Relaxed structures: AuInSn

A uniaxial stress strained AuInSn along [001]. Positive strain is tensile. The atoms and the rest of the lattice relaxed, so that the only stress is the imposed one.

AuInSn (Amm2), relaxed in PBEsol (GPAW):
{"group": "Amm2", "cell": {"a": 4.678, "b": 9.223, "c": 13.296}, "sites": [["Au", "2b", 0.5, 0, 0.4995], ["Au", "2b", 0.5, 0, 0.9985], ["Au", "4d", 0, 0.249, 0.2511], ["In", "2a", 0, 0, 0.1251], ["In", "2a", 0, 0, 0.3752], ["In", "4e", 0.5, 0.2462, 0.3738], ["Sn", "2a", 0, 0, 0.6226], ["Sn", "2a", 0, 0, 0.8775], ["Sn", "4e", 0.5, 0.2463, 0.126]]}

AuInSn (Amm2), -2% uniaxial strain along [001], relaxed in r2SCAN (VASP):
{"group": "Amm2", "cell": {"a": 4.759, "b": 9.355, "c": 13.125}, "sites": [["Au", "2b", 0.5, 0, 0.4984], ["Au", "2b", 0.5, 0, 0.9993], ["Au", "4d", 0, 0.2498, 0.2512], ["In", "2a", 0, 0, 0.1258], ["In", "2a", 0, 0, 0.3747], ["In", "4e", 0.5, 0.247, 0.3735], ["Sn", "2a", 0, 0, 0.6217], ["Sn", "2a", 0, 0, 0.8785], ["Sn", "4e", 0.5, 0.2472, 0.1261]]}

AuInSn (Amm2), -2% uniaxial strain along [001], relaxed in PBEsol (GPAW):
{"group": "Amm2", "cell": {"a": 4.718, "b": 9.295, "c": 13.03}, "sites": [["Au", "2b", 0.5, 0, 0.4987], ["Au", "2b", 0.5, 0, 0.9994], ["Au", "4d", 0, 0.2499, 0.251], ["In", "2a", 0, 0, 0.1258], ["In", "2a", 0, 0, 0.3746], ["In", "4e", 0.5, 0.247, 0.3736], ["Sn", "2a", 0, 0, 0.6219], ["Sn", "2a", 0, 0, 0.8784], ["Sn", "4e", 0.5, 0.247, 0.126]]}

AuInSn (Amm2), -1% uniaxial strain along [001], relaxed in r2SCAN (VASP):
{"group": "Amm2", "cell": {"a": 4.739, "b": 9.314, "c": 13.259}, "sites": [["Au", "2b", 0.5, 0, 0.4989], ["Au", "2b", 0.5, 0, 0.9988], ["Au", "4d", 0, 0.2493, 0.2512], ["In", "2a", 0, 0, 0.1253], ["In", "2a", 0, 0, 0.3751], ["In", "4e", 0.5, 0.2465, 0.3735], ["Sn", "2a", 0, 0, 0.622], ["Sn", "2a", 0, 0, 0.8781], ["Sn", "4e", 0.5, 0.2467, 0.1262]]}

AuInSn (Amm2), -1% uniaxial strain along [001], relaxed in PBEsol (GPAW):
{"group": "Amm2", "cell": {"a": 4.699, "b": 9.253, "c": 13.163}, "sites": [["Au", "2b", 0.5, 0, 0.4992], ["Au", "2b", 0.5, 0, 0.9988], ["Au", "4d", 0, 0.2494, 0.251], ["In", "2a", 0, 0, 0.1253], ["In", "2a", 0, 0, 0.3751], ["In", "4e", 0.5, 0.2465, 0.3736], ["Sn", "2a", 0, 0, 0.6222], ["Sn", "2a", 0, 0, 0.878], ["Sn", "4e", 0.5, 0.2466, 0.1261]]}

AuInSn (Amm2), +1% uniaxial strain along [001], relaxed in r2SCAN (VASP):
{"group": "Amm2", "cell": {"a": 4.691, "b": 9.269, "c": 13.527}, "sites": [["Au", "2b", 0.5, 0, 0.4991], ["Au", "2b", 0.5, 0, 0.9985], ["Au", "4d", 0, 0.2486, 0.2513], ["In", "2a", 0, 0, 0.1252], ["In", "2a", 0, 0, 0.3751], ["In", "4e", 0.5, 0.2462, 0.3741], ["Sn", "2a", 0, 0, 0.623], ["Sn", "2a", 0, 0, 0.877], ["Sn", "4e", 0.5, 0.2464, 0.1256]]}

AuInSn (Amm2), +1% uniaxial strain along [001], relaxed in PBEsol (GPAW):
{"group": "Amm2", "cell": {"a": 4.653, "b": 9.203, "c": 13.429}, "sites": [["Au", "2b", 0.5, 0, 0.4995], ["Au", "2b", 0.5, 0, 0.9985], ["Au", "4d", 0, 0.2489, 0.2511], ["In", "2a", 0, 0, 0.1252], ["In", "2a", 0, 0, 0.3751], ["In", "4e", 0.5, 0.2461, 0.3741], ["Sn", "2a", 0, 0, 0.6231], ["Sn", "2a", 0, 0, 0.8769], ["Sn", "4e", 0.5, 0.2463, 0.1256]]}

AuInSn (Amm2), +2% uniaxial strain along [001], relaxed in r2SCAN (VASP):
{"group": "Amm2", "cell": {"a": 4.665, "b": 9.254, "c": 13.661}, "sites": [["Au", "2b", 0.5, 0, 0.4991], ["Au", "2b", 0.5, 0, 0.9985], ["Au", "4d", 0, 0.2484, 0.2514], ["In", "2a", 0, 0, 0.1255], ["In", "2a", 0, 0, 0.3749], ["In", "4e", 0.5, 0.2462, 0.3745], ["Sn", "2a", 0, 0, 0.6236], ["Sn", "2a", 0, 0, 0.8764], ["Sn", "4e", 0.5, 0.2464, 0.1252]]}

AuInSn (Amm2), +2% uniaxial strain along [001], relaxed in PBEsol (GPAW):
{"group": "Amm2", "cell": {"a": 4.628, "b": 9.187, "c": 13.562}, "sites": [["Au", "2b", 0.5, 0, 0.4995], ["Au", "2b", 0.5, 0, 0.9985], ["Au", "4d", 0, 0.2488, 0.2511], ["In", "2a", 0, 0, 0.1255], ["In", "2a", 0, 0, 0.3748], ["In", "4e", 0.5, 0.2461, 0.3745], ["Sn", "2a", 0, 0, 0.6237], ["Sn", "2a", 0, 0, 0.8763], ["Sn", "4e", 0.5, 0.2463, 0.1252]]}

AuInSn (Amm2), +2% uniaxial strain along [001], other dimensions held, relaxed in r2SCAN (VASP):
{"group": "Amm2", "cell": {"a": 4.717, "b": 9.285, "c": 13.661}, "sites": [["Au", "2b", 0.5, 0, 0.499], ["Au", "2b", 0.5, 0, 0.9985], ["Au", "4d", 0, 0.2487, 0.2514], ["In", "2a", 0, 0, 0.1251], ["In", "2a", 0, 0, 0.3752], ["In", "4e", 0.5, 0.2463, 0.3739], ["Sn", "2a", 0, 0, 0.6229], ["Sn", "2a", 0, 0, 0.8773], ["Sn", "4e", 0.5, 0.2465, 0.1257]]}

AuInSn (Amm2), +2% uniaxial strain along [001], other dimensions held, relaxed in PBEsol (GPAW):
{"group": "Amm2", "cell": {"a": 4.678, "b": 9.223, "c": 13.562}, "sites": [["Au", "2b", 0.5, 0, 0.4995], ["Au", "2b", 0.5, 0, 0.9984], ["Au", "4d", 0, 0.2489, 0.2511], ["In", "2a", 0, 0, 0.1251], ["In", "2a", 0, 0, 0.3752], ["In", "4e", 0.5, 0.2461, 0.374], ["Sn", "2a", 0, 0, 0.6231], ["Sn", "2a", 0, 0, 0.8771], ["Sn", "4e", 0.5, 0.2463, 0.1257]]}
